Relaxed structures: YScSb2

One point defect at a time was put into YScSb2: Sc vacancy; Y vacancy; Sb interstitial. The perfect cell has 36 atoms. Its lattice was held, and the atoms relaxed.

YScSb2 (P-3m1), relaxed in PBEsol:
{"group": "P-3m1", "cell": {"a": 4.191, "c": 7.153}, "sites": [["Sb", "2d", "1/3", "2/3", 0.7344], ["Sc", "1b", 0, 0, 0.5], ["Y", "1a", 0, 0, 0]]}

A neutral Sc vacancy in YScSb2 (P-3m1), 36-atom cell, relaxed in r2SCAN:
{"group": "R-3m", "cell": {"a": 12.767, "c": 21.68}, "sites": [["Sb", "18h", 0.1064, 0.5532, 0.7453], ["Sb", "18h", 0.1105, 0.2211, 0.7456], ["Sb", "18h", 0.1106, 0.2212, 0.4107], ["Sc", "6c", 0, 0, 0.3318], ["Sc", "18f", 0, 0.3314, 0], ["Y", "3b", 0, 0, 0.5], ["Y", "6c", 0, 0, 0.1615], ["Y", "18g", 0, 0.3319, 0.5]]}

A neutral Sc vacancy in YScSb2 (P-3m1), 36-atom cell, relaxed in PBEsol:
{"group": "R-3m", "cell": {"a": 12.573, "c": 21.458}, "sites": [["Sb", "18h", 0.1103, 0.5551, 0.7442], ["Sb", "18h", 0.1107, 0.2214, 0.7451], ["Sb", "18h", 0.1109, 0.2218, 0.4109], ["Sc", "6c", 0, 0, 0.3326], ["Sc", "18f", 0, 0.3319, 0], ["Y", "3b", 0, 0, 0.5], ["Y", "6c", 0, 0, 0.1635], ["Y", "18g", 0, 0.3326, 0.5]]}

A neutral Y vacancy in YScSb2 (P-3m1), 36-atom cell, relaxed in r2SCAN:
{"group": "R-3m", "cell": {"a": 12.767, "c": 21.68}, "sites": [["Sb", "18h", 0.1099, 0.555, 0.5767], ["Sb", "18h", 0.1108, 0.5554, 0.9122], ["Sb", "18h", 0.1109, 0.2219, 0.5782], ["Sc", "3b", 0, 0, 0.5], ["Sc", "6c", 0, 0, 0.1639], ["Sc", "18g", 0, 0.3338, 0.5], ["Y", "6c", 0, 0, 0.3328], ["Y", "18f", 0, 0.329, 0]]}

A neutral Y vacancy in YScSb2 (P-3m1), 36-atom cell, relaxed in PBEsol:
{"group": "R-3m", "cell": {"a": 12.573, "c": 21.458}, "sites": [["Sb", "18h", 0.1103, 0.2206, 0.9107], ["Sb", "18h", 0.1105, 0.5553, 0.9122], ["Sb", "18h", 0.1109, 0.5554, 0.2445], ["Sc", "3b", 0, 0, 0.5], ["Sc", "6c", 0, 0, 0.1654], ["Sc", "18g", 0, 0.3349, 0.5], ["Y", "6c", 0, 0, 0.3333], ["Y", "18f", 0, 0.3292, 0]]}

A neutral Sb interstitial in YScSb2 (P-3m1), 36-atom cell, relaxed in r2SCAN:
{"group": "R3m", "cell": {"a": 12.767, "c": 21.68}, "sites": [["Sb", "3a", 0, 0, 0.1363], ["Sb", "3a", 0, 0, 0.3169], ["Sb", "3a", 0, 0, 0.6392], ["Sb", "3a", 0, 0, 0.9776], ["Sb", "9b", 0.2059, 0.4118, 0.8014], ["Sb", "9b", 0.2211, 0.1105, 0.8013], ["Sb", "9b", 0.2212, 0.4423, 0.1356], ["Sb", "18c", 0.0006, 0.3339, 0.3119], ["Sc", "9b", 0.1053, 0.2106, 0.7195], ["Sc", "9b", 0.1091, 0.5545, 0.7229], ["Sc", "9b", 0.1107, 0.5554, 0.0576], ["Y", "9b", 0.1071, 0.2143, 0.8932], ["Y", "9b", 0.1082, 0.5541, 0.2221], ["Y", "9b", 0.1103, 0.2207, 0.2255]]}

A neutral Sb interstitial in YScSb2 (P-3m1), 36-atom cell, relaxed in PBEsol:
{"group": "R3m", "cell": {"a": 12.573, "c": 21.458}, "sites": [["Sb", "3a", 0, 0, 0.1366], ["Sb", "3a", 0, 0, 0.3167], ["Sb", "3a", 0, 0, 0.638], ["Sb", "3a", 0, 0, 0.9791], ["Sb", "9b", 0.2049, 0.4098, 0.8012], ["Sb", "9b", 0.2204, 0.1102, 0.8011], ["Sb", "9b", 0.2214, 0.4428, 0.1354], ["Sb", "18c", 0, 0.3327, 0.6454], ["Sc", "9b", 0.1046, 0.2091, 0.7187], ["Sc", "9b", 0.1087, 0.5544, 0.7233], ["Sc", "9b", 0.1104, 0.5552, 0.0575], ["Y", "9b", 0.1067, 0.2134, 0.8939], ["Y", "9b", 0.1075, 0.5538, 0.2218], ["Y", "9b", 0.1103, 0.2206, 0.2253]]}
